Relaxed structures: VSCl

Sheets with different numbers of (100) layers were taken from layered VSCl, stacked as in the bulk. Indices refer to the conventional cell of the ordered crystal (C2/m). Each sheet stands free in vacuum, and its atoms and in-plane lattice relaxed.

VSCl (C2/m), relaxed in rVV10 (our DFT code):
{"group": "C2/m", "cell": {"a": 11.958, "b": 3.287, "c": 5.8, "beta": 96.59}, "sites": [["Cl", "4i", 0.1405, 0, 0.8887], ["S", "4i", 0.1178, 0.5, 0.3812], ["V", "4i", 0.2441, 0, 0.3083]]}

VSCl (C2/m), relaxed in LDA (SIESTA):
{"group": "C2/m", "cell": {"a": 11.678, "b": 3.162, "c": 5.605, "beta": 97.18}, "sites": [["Cl", "4i", 0.1393, 0, 0.8896], ["S", "4i", 0.1138, 0.5, 0.3819], ["V", "4i", 0.2438, 0, 0.305]]}

A sheet of VSCl (C2/m), 1 layer, spin-polarized, relaxed in r2SCAN+D3(BJ) (our DFT code):
6
Lattice="5.8846 0 0 0 3.4646 0 0 0 16.1419" pbc="T T F"
S 2.095 1.732 6.61
Cl 5.051 0 6.778
V 1.363 0 8.044
V 3.818 1.732 8.098
Cl 0.13 1.732 9.364
S 3.086 0 9.532

A sheet of VSCl (C2/m), 1 layer, spin-polarized, relaxed in rVV10 (our DFT code):
6
Lattice="5.8299 0 0 0 3.2622 0 0 0 16.1419" pbc="T T F"
S 2.058 1.631 6.488
Cl 4.991 0 6.76
V 1.455 0 8.019
V 3.678 1.631 8.123
Cl 0.142 1.631 9.382
S 3.075 0 9.654

A sheet of VSCl (C2/m), 1 layer, spin-polarized, relaxed in LDA (SIESTA) (doubtful):
6
Lattice="5.6047 0 0 0 3.1512 0 0 0 16.1419" pbc="T T F"
S 2.005 1.576 6.48
Cl 4.814 0 6.794
V 1.384 0 8.006
V 3.551 1.576 8.136
Cl 0.121 1.576 9.347
S 2.93 0 9.662

A sheet of VSCl (C2/m), 2 layers, spin-polarized, relaxed in r2SCAN+D3(BJ) (our DFT code):
12
Lattice="5.8803 0 0 0 3.4637 0 0 0 22.0789" pbc="T T F"
S 2.275 1.732 6.64
Cl 5.232 0 6.805
V 1.545 0 8.076
V 4 1.732 8.124
Cl 0.312 1.732 9.391
S 3.273 0 9.556
S 1.202 0 12.523
Cl 4.162 1.732 12.688
V 2.929 0 14.003
V 0.475 1.732 13.955
Cl 5.123 0 15.274
S 2.2 1.732 15.438

A sheet of VSCl (C2/m), 2 layers, spin-polarized, relaxed in rVV10 (our DFT code):
12
Lattice="5.8285 0 0 0 3.265 0 0 0 22.0789" pbc="T T F"
S 2.155 1.632 6.457
Cl 5.089 0 6.727
V 1.552 0 7.985
V 3.775 1.632 8.091
Cl 0.239 1.632 9.35
S 3.177 0 9.617
S 1.258 0 12.462
Cl 4.197 1.632 12.729
V 0.66 1.632 13.988
V 2.883 0 14.094
Cl 5.175 0 15.352
S 2.281 1.632 15.622
